Relaxed structures: AlInGa6Sb6As2

A uniaxial stress strained AlInGa6Sb6As2 along [010]. Positive strain is tensile. Indices refer to the conventional cell of the ordered crystal (Imm2). The atoms and the rest of the lattice relaxed, so that the only stress is the imposed one.

AlInGa6Sb6As2 (Imm2), -0.8% uniaxial strain along [010], relaxed in r2SCAN:
{"group": "Imm2", "cell": {"a": 8.54, "b": 8.612, "c": 12.226}, "sites": [["Al", "2b", 0, 0.5, 0.4996], ["As", "4d", 0, 0.2499, 0.1248], ["Ga", "2a", 0, 0, 0.0081], ["Ga", "2b", 0, 0.5, 0.0085], ["Ga", "8e", 0.2394, 0.2501, 0.246], ["In", "2a", 0, 0, 0.5015], ["Sb", "4c", 0.2418, 0.5, 0.8702], ["Sb", "4c", 0.2496, 0, 0.8738], ["Sb", "4d", 0, 0.259, 0.6303]]}

AlInGa6Sb6As2 (Imm2), -0.8% uniaxial strain along [010], relaxed in PBE:
{"group": "Imm2", "cell": {"a": 8.65, "b": 8.72, "c": 12.375}, "sites": [["Al", "2b", 0, 0.5, 0.4997], ["As", "4d", 0, 0.2499, 0.1248], ["Ga", "2a", 0, 0, 0.0081], ["Ga", "2b", 0, 0.5, 0.0083], ["Ga", "8e", 0.2395, 0.2502, 0.2461], ["In", "2a", 0, 0, 0.5014], ["Sb", "4c", 0.2421, 0.5, 0.8702], ["Sb", "4c", 0.2498, 0.5, 0.3742], ["Sb", "4d", 0, 0.2592, 0.6299]]}

AlInGa6Sb6As2 (Imm2), -1.6% uniaxial strain along [010], relaxed in r2SCAN:
{"group": "Imm2", "cell": {"a": 8.471, "b": 8.616, "c": 12.266}, "sites": [["Al", "2b", 0, 0.5, 0.4997], ["As", "4d", 0, 0.2499, 0.1246], ["Ga", "2a", 0, 0, 0.0084], ["Ga", "2b", 0, 0.5, 0.0087], ["Ga", "8e", 0.2393, 0.25, 0.2463], ["In", "2a", 0, 0, 0.5022], ["Sb", "4c", 0.2419, 0.5, 0.8699], ["Sb", "4c", 0.2495, 0, 0.8735], ["Sb", "4d", 0, 0.2592, 0.6299]]}

AlInGa6Sb6As2 (Imm2), -1.6% uniaxial strain along [010], relaxed in PBE:
{"group": "Imm2", "cell": {"a": 8.58, "b": 8.724, "c": 12.416}, "sites": [["Al", "2b", 0, 0.5, 0.4998], ["As", "4d", 0, 0.2499, 0.1246], ["Ga", "2a", 0, 0, 0.0083], ["Ga", "2b", 0, 0.5, 0.0086], ["Ga", "8e", 0.2394, 0.2501, 0.2463], ["In", "2a", 0, 0, 0.502], ["Sb", "4c", 0.2421, 0.5, 0.8699], ["Sb", "4c", 0.2499, 0.5, 0.3738], ["Sb", "4d", 0, 0.2594, 0.6296]]}

AlInGa6Sb6As2 (Imm2), -2.4% uniaxial strain along [010], relaxed in r2SCAN:
{"group": "Imm2", "cell": {"a": 8.403, "b": 8.62, "c": 12.307}, "sites": [["Al", "2b", 0, 0.5, 0.4998], ["As", "4d", 0, 0.25, 0.1243], ["Ga", "2a", 0, 0, 0.0087], ["Ga", "2b", 0, 0.5, 0.0089], ["Ga", "8e", 0.2392, 0.25, 0.2466], ["In", "2a", 0, 0, 0.5029], ["Sb", "4c", 0.242, 0.5, 0.8696], ["Sb", "4c", 0.2493, 0, 0.8731], ["Sb", "4d", 0, 0.2594, 0.6296]]}

AlInGa6Sb6As2 (Imm2), -2.4% uniaxial strain along [010], relaxed in PBE:
{"group": "Imm2", "cell": {"a": 8.51, "b": 8.728, "c": 12.456}, "sites": [["Al", "2b", 0, 0.5, 0.4999], ["As", "4d", 0, 0.25, 0.1244], ["Ga", "2a", 0, 0, 0.0086], ["Ga", "2b", 0, 0.5, 0.0088], ["Ga", "8e", 0.2393, 0.25, 0.2466], ["In", "2a", 0, 0, 0.5027], ["Sb", "4c", 0.2421, 0.5, 0.8697], ["Sb", "4c", 0.2499, 0, 0.8734], ["Sb", "4d", 0, 0.2596, 0.6293]]}

AlInGa6Sb6As2 (Imm2), -2.4% uniaxial strain along [010], other dimensions held, relaxed in r2SCAN:
{"group": "Imm2", "cell": {"a": 8.403, "b": 8.605, "c": 12.184}, "sites": [["Al", "2b", 0, 0.5, 0.4997], ["As", "4d", 0, 0.2499, 0.1241], ["Ga", "2a", 0, 0, 0.0087], ["Ga", "2b", 0, 0.5, 0.0089], ["Ga", "8e", 0.2389, 0.2499, 0.2465], ["In", "2a", 0, 0, 0.5031], ["Sb", "4c", 0.242, 0.5, 0.8697], ["Sb", "4c", 0.2492, 0, 0.873], ["Sb", "4d", 0, 0.2596, 0.6299]]}

AlInGa6Sb6As2 (Imm2), -2.4% uniaxial strain along [010], other dimensions held, relaxed in PBE:
{"group": "Imm2", "cell": {"a": 8.51, "b": 8.716, "c": 12.327}, "sites": [["Al", "2b", 0, 0.5, 0.4998], ["As", "4d", 0, 0.2499, 0.1242], ["Ga", "2a", 0, 0, 0.0086], ["Ga", "2b", 0, 0.5, 0.0088], ["Ga", "8e", 0.2391, 0.25, 0.2466], ["In", "2a", 0, 0, 0.503], ["Sb", "4c", 0.2421, 0.5, 0.8698], ["Sb", "4c", 0.2497, 0, 0.8734], ["Sb", "4d", 0, 0.2598, 0.6295]]}
